Crystal record: Cd2In2O5 (P-3m1)

Cd2In2O5 was derived from Cd2Au2O5 (P-3m1; itself made from Ge2Sb2Te5 by substitution) by replacing Au by In.

The geometry is from PBE+D3(BJ) (Quantum ESPRESSO, 50 Ry cutoff) under symmetry constraints. Single-point runs followed with RPBE+D3 (VASP) and all-electron LDA (FLEUR).

Computing times, on virtual CPUs of a shared server
Method | k-points | One run
PBE+D3(BJ) (Quantum ESPRESSO) | 10×10×3 | 2.9 min on 8 CPUs
RPBE+D3 (VASP) | 10×10×3 | not given
LDA (FLEUR) | 10×10×3 | not given
One run is the wall time to compute the 9-atom cell from scratch, at fixed geometry with those k-points, plus any analysis of its bands, orbitals and charges, which differs between methods.

Trigonal, P-3m1 (No. 164), with a = 3.342 Å, c = 12.478 Å
O 1a (0, 0, 0), 2d (1/3, 2/3, 0.2202), 2d (2/3, 1/3, 0.4003)
Cd 2d (2/3, 1/3, 0.1097)
In 2c (0, 0, 0.3370)

Cd has 6 O at 2.37 Å; In has 6 O at 2.08 to 2.42 Å.

Property | Method and value
Band gap (eV) | PBE+D3(BJ) gives 0.44, RPBE+D3 gives 0.53, LDA gives 0.34
Formation energy (eV/atom) | PBE+D3(BJ) gives −1.284
Volume per atom (Å³) | PBE+D3(BJ) gives 13.41
Harmonic-mean electron mass (m_e) | RPBE+D3 gives 0.166
Harmonic-mean hole mass (m_e) | RPBE+D3 gives 1.69

In PBE+D3(BJ) the gap is indirect; the valence edge is mainly O p; the conduction edge is mainly Cd s, O p and In s.